Crystal record: MgSn5O6 (Pm)

The starting structure is that of SnO (P4/nmm), with 1/6 of the Sn replaced by Mg in one ordered arrangement.

The geometry is from PBE+D3(BJ) (VASP, 520 eV cutoff) under symmetry constraints. Single-point runs followed with the hybrid HSE06@PBE (GPAW). Values from the machine-learned potential MACE-MPA-0+D3(BJ) follow a separate relaxation.

Computing times, on virtual CPUs of a shared server
Method | k-points | One run
PBE+D3(BJ) (VASP) | 5×7×3 | not given
revTPSS (VASP) | 5×7×3 | not given
HSE06@PBE (GPAW) | 3×4×2 | 5.1 min on 6 CPUs
MACE-MPA-0+D3(BJ) | n/a | under 1 s on 1 CPU
One run is the wall time to compute the 12-atom cell from scratch, at fixed geometry with those k-points, plus any analysis of its bands, orbitals and charges, which differs between methods.

The HSE06@PBE k-mesh misses a band edge, which was reached by a step of 0.25 eV along the PBE+D3(BJ) bands.

The crystal is monoclinic (Pm). Its primitive cell in extended XYZ format, in Å:
12
Lattice="6.0596 0 -0.084 0 3.8749 0 -0.9441 0 8.9334" pbc="T T T"
O 4.83 1.937 1.394
O 5.006 0 8.832
O 2.588 1.937 4.364
O 3.609 0 2.809
O 0.162 1.937 7.437
O 1.462 0 5.94
Mg 1.038 1.937 5.638
Sn 5.709 0 2.088
Sn 2.706 1.937 2.158
Sn 3.48 0 5.04
Sn 1.067 0 8.156
Sn 4.151 1.937 8.091

At 0 K, MACE-MPA-0+D3(BJ) finds no imaginary vibration in a supercell of 48 atoms.

Band gap (eV): PBE+D3(BJ) gives 0.60, HSE06@PBE gives 1.11
Formation energy (eV/atom): PBE+D3(BJ) gives −1.520, MACE-MPA-0+D3(BJ) gives −1.638
Volume per atom (Å³): PBE+D3(BJ) gives 17.45, MACE-MPA-0+D3(BJ) gives 17.96
Bulk modulus (GPa): MACE-MPA-0+D3(BJ) gives 49

In PBE+D3(BJ) the gap is indirect; the valence edge is mainly Sn s and O p; the conduction edge is mainly Sn p.